Relaxed structures: K2CaHfSe4

In K2CaHfSe4, every Hf atom was replaced by Ti, Zr or Sn. Each began in the structure of K2CaHfSe4, and the atoms and the lattice relaxed within its symmetry.

K2CaHfSe4 (P2/m), relaxed in PBEsol (VASP):
{"group": "P2/m", "cell": {"a": 7.136, "b": 4.028, "c": 7.844, "beta": 106.81}, "sites": [["Ca", "1f", 0, 0.5, 0.5], ["Hf", "1g", 0.5, 0, 0.5], ["K", "1a", 0, 0, 0], ["K", "1e", 0.5, 0.5, 0], ["Se", "2m", 0.2608, 0, 0.703], ["Se", "2n", 0.2873, 0.5, 0.3015]]}

K2CaHfSe4 (P2/m), relaxed in optPBE-vdW (VASP):
{"group": "P2/m", "cell": {"a": 7.244, "b": 4.104, "c": 7.945, "beta": 106.89}, "sites": [["Ca", "1f", 0, 0.5, 0.5], ["Hf", "1g", 0.5, 0, 0.5], ["K", "1a", 0, 0, 0], ["K", "1e", 0.5, 0.5, 0], ["Se", "2m", 0.2603, 0, 0.703], ["Se", "2n", 0.2862, 0.5, 0.3009]]}

K2CaTiSe4 (P2/m), unstable to distortion according to a learned potential, relaxed in PBEsol (VASP):
{"group": "P2/m", "cell": {"a": 7.049, "b": 3.948, "c": 7.801, "beta": 106.41}, "sites": [["Ca", "1f", 0, 0.5, 0.5], ["K", "1a", 0, 0, 0], ["K", "1e", 0.5, 0.5, 0], ["Se", "2m", 0.268, 0, 0.6994], ["Se", "2n", 0.2954, 0.5, 0.3086], ["Ti", "1g", 0.5, 0, 0.5]]}

K2CaTiSe4 (P2/m), unstable to distortion according to a learned potential, relaxed in r2SCAN (VASP):
{"group": "P2/m", "cell": {"a": 7.122, "b": 4.008, "c": 7.86, "beta": 106.6}, "sites": [["Ca", "1f", 0, 0.5, 0.5], ["K", "1a", 0, 0, 0], ["K", "1e", 0.5, 0.5, 0], ["Se", "2m", 0.2682, 0, 0.6984], ["Se", "2n", 0.2947, 0.5, 0.3084], ["Ti", "1g", 0.5, 0, 0.5]]}

K2CaTiSe4 (P2/m), unstable to distortion according to a learned potential, relaxed in optPBE-vdW (VASP):
{"group": "P2/m", "cell": {"a": 7.156, "b": 4.034, "c": 7.905, "beta": 106.58}, "sites": [["Ca", "1f", 0, 0.5, 0.5], ["K", "1a", 0, 0, 0], ["K", "1e", 0.5, 0.5, 0], ["Se", "2m", 0.267, 0, 0.6994], ["Se", "2n", 0.2933, 0.5, 0.3073], ["Ti", "1g", 0.5, 0, 0.5]]}

K2CaZrSe4 (P2/m), relaxed in PBEsol (VASP):
{"group": "P2/m", "cell": {"a": 7.148, "b": 4.053, "c": 7.853, "beta": 106.93}, "sites": [["Ca", "1f", 0, 0.5, 0.5], ["K", "1a", 0, 0, 0], ["K", "1e", 0.5, 0.5, 0], ["Se", "2m", 0.2591, 0, 0.704], ["Se", "2n", 0.285, 0.5, 0.2998], ["Zr", "1g", 0.5, 0, 0.5]]}

K2CaZrSe4 (P2/m), relaxed in r2SCAN (VASP):
{"group": "P2/m", "cell": {"a": 7.227, "b": 4.106, "c": 7.914, "beta": 107.04}, "sites": [["Ca", "1f", 0, 0.5, 0.5], ["K", "1a", 0, 0, 0], ["K", "1e", 0.5, 0.5, 0], ["Se", "2m", 0.2595, 0, 0.7031], ["Se", "2n", 0.2852, 0.5, 0.3002], ["Zr", "1g", 0.5, 0, 0.5]]}

K2CaZrSe4 (P2/m), relaxed in optPBE-vdW (VASP):
{"group": "P2/m", "cell": {"a": 7.257, "b": 4.128, "c": 7.953, "beta": 107.01}, "sites": [["Ca", "1f", 0, 0.5, 0.5], ["K", "1a", 0, 0, 0], ["K", "1e", 0.5, 0.5, 0], ["Se", "2m", 0.2587, 0, 0.704], ["Se", "2n", 0.284, 0.5, 0.2992], ["Zr", "1g", 0.5, 0, 0.5]]}

K2CaSnSe4 (P2/m), relaxed in PBEsol (VASP):
{"group": "P2/m", "cell": {"a": 7.197, "b": 4.129, "c": 7.917, "beta": 107.07}, "sites": [["Ca", "1f", 0, 0.5, 0.5], ["K", "1a", 0, 0, 0], ["K", "1e", 0.5, 0.5, 0], ["Se", "2m", 0.2591, 0, 0.7021], ["Se", "2n", 0.2792, 0.5, 0.2969], ["Sn", "1g", 0.5, 0, 0.5]]}

K2CaSnSe4 (P2/m), relaxed in r2SCAN (VASP):
{"group": "P2/m", "cell": {"a": 7.249, "b": 4.173, "c": 7.963, "beta": 107.15}, "sites": [["Ca", "1f", 0, 0.5, 0.5], ["K", "1a", 0, 0, 0], ["K", "1e", 0.5, 0.5, 0], ["Se", "2m", 0.2608, 0, 0.7008], ["Se", "2n", 0.2799, 0.5, 0.2972], ["Sn", "1g", 0.5, 0, 0.5]]}

K2CaSnSe4 (P2/m), relaxed in optPBE-vdW (VASP):
{"group": "P2/m", "cell": {"a": 7.305, "b": 4.224, "c": 8.017, "beta": 107.16}, "sites": [["Ca", "1f", 0, 0.5, 0.5], ["K", "1a", 0, 0, 0], ["K", "1e", 0.5, 0.5, 0], ["Se", "2m", 0.2573, 0, 0.7032], ["Se", "2n", 0.2761, 0.5, 0.2946], ["Sn", "1g", 0.5, 0, 0.5]]}
